Relaxed structures from a DFT study of Si (Fd-3m) with B on 0.781% of the Si sites (3.9×10²⁰ cm⁻³); periodic array of neutral dopants, at the undoped r2SCAN lattice

They can include metastable forms, forms that only their symmetry keeps from distorting, and reference structures, such as a clean host or a free molecule. Many lattices were held, and may come from another functional.

A doped cell (1 B and 127 Si atoms), relaxed in r2SCAN on the undoped crystal's lattice:
128
Lattice="0 10.8887 10.8887 10.8887 0 10.8887 10.8887 10.8887 0" pbc="T T T"
Si 0.731 0.696 0.631
Si 3.387 3.353 0.631
Si 6.122 6.12 0.677
Si 8.852 8.85 0.677
Si 3.403 0.681 3.391
Si 0.681 3.402 3.397
Si 6.122 3.399 3.398
Si 3.397 6.125 3.403
Si 8.847 6.125 3.403
Si 6.122 8.85 3.407
Si 11.573 8.85 3.398
Si 8.847 11.575 3.403
Si 4.765 4.765 4.763
Si 7.486 7.486 4.764
Si 10.207 10.207 4.763
Si 12.932 12.929 4.76
Si 6.126 0.679 6.124
Si 3.402 3.403 6.124
Si 8.852 3.399 6.128
Si 0.681 6.131 6.126
Si 6.122 6.129 6.128
Si 11.573 6.12 6.128
Si 14.293 8.846 6.124
Si 8.843 8.85 6.128
Si 11.569 11.57 6.124
Si 8.841 14.291 6.126
Si 3.387 8.897 6.175
Si 6.075 11.585 6.175
Si 7.487 4.765 7.485
Si 4.765 7.502 7.485
Si 10.207 7.485 7.485
Si 7.47 10.207 7.485
Si 12.93 10.208 7.485
Si 10.204 12.929 7.488
Si 15.653 12.931 7.485
Si 12.932 15.657 7.488
Si 8.859 0.681 8.847
Si 6.126 3.403 8.848
Si 3.403 6.137 8.847
Si 14.291 6.113 8.847
Si 11.569 8.846 8.848
Si 17.014 8.846 8.846
Si 0.731 8.897 8.832
B 3.403 11.569 8.847
Si 8.835 11.569 8.847
Si 14.291 11.569 8.847
Si 6.075 14.241 8.832
Si 11.569 14.292 8.846
Si 8.847 17.014 8.841
Si 11.619 3.353 8.863
Si 8.847 6.125 8.853
Si 6.075 8.897 8.863
Si 4.611 10.361 10.055
Si 10.23 4.742 10.2
Si 7.464 7.508 10.2
Si 12.932 7.482 10.206
Si 10.204 10.21 10.206
Si 15.653 10.208 10.209
Si 7.47 12.931 10.209
Si 12.93 12.931 10.209
Si 18.379 12.929 10.206
Si 10.207 15.654 10.209
Si 15.651 15.657 10.206
Si 12.929 18.391 10.209
Si 3.418 8.897 11.519
Si 6.075 11.554 11.519
Si 8.853 3.402 11.569
Si 6.124 6.131 11.569
Si 11.57 6.119 11.569
Si 8.841 8.848 11.569
Si 14.29 8.846 11.57
Si 11.569 11.568 11.57
Si 17.014 11.57 11.57
Si 8.843 14.288 11.566
Si 14.293 14.292 11.57
Si 11.573 17.018 11.566
Si 12.938 4.742 12.908
Si 10.209 7.487 12.929
Si 15.653 7.485 12.931
Si 7.464 10.216 12.908
Si 12.932 10.21 12.934
Si 18.376 10.207 12.931
Si 4.765 12.931 12.914
Si 10.207 12.931 12.931
Si 15.651 12.929 12.934
Si 21.119 12.922 12.908
Si 7.486 15.652 12.93
Si 12.929 15.654 12.931
Si 18.373 15.651 12.929
Si 10.209 18.375 12.93
Si 15.645 18.397 12.908
Si 12.929 21.096 12.914
Si 8.847 6.125 14.291
Si 6.124 8.848 14.286
Si 11.57 8.848 14.297
Si 8.847 11.563 14.291
Si 14.291 11.569 14.303
Si 11.573 14.288 14.296
Si 17.013 14.291 14.297
Si 14.298 17.014 14.291
Si 15.651 21.099 15.648
Si 12.938 7.508 15.674
Si 10.23 10.216 15.674
Si 15.653 10.207 15.668
Si 7.487 12.931 15.651
Si 12.929 12.931 15.668
Si 18.353 12.922 15.674
Si 15.645 15.631 15.674
Si 10.209 15.652 15.653
Si 21.098 15.651 15.654
Si 12.93 18.374 15.651
Si 18.373 18.376 15.654
Si 8.853 8.848 17.014
Si 17.013 17.008 17.014
Si 11.619 11.554 17.064
Si 14.307 14.241 17.064
Si 10.224 12.931 18.374
Si 12.929 15.637 18.374
Si 18.353 15.631 18.383
Si 15.651 18.371 18.376
Si 21.119 18.397 18.383
Si 18.379 21.099 18.376
Si 13.083 10.361 18.528
Si 15.5 12.777 18.528
Si 13.083 12.777 20.944
Si 15.653 15.637 21.098
Si 18.376 18.374 21.098
Si 21.113 21.096 21.098
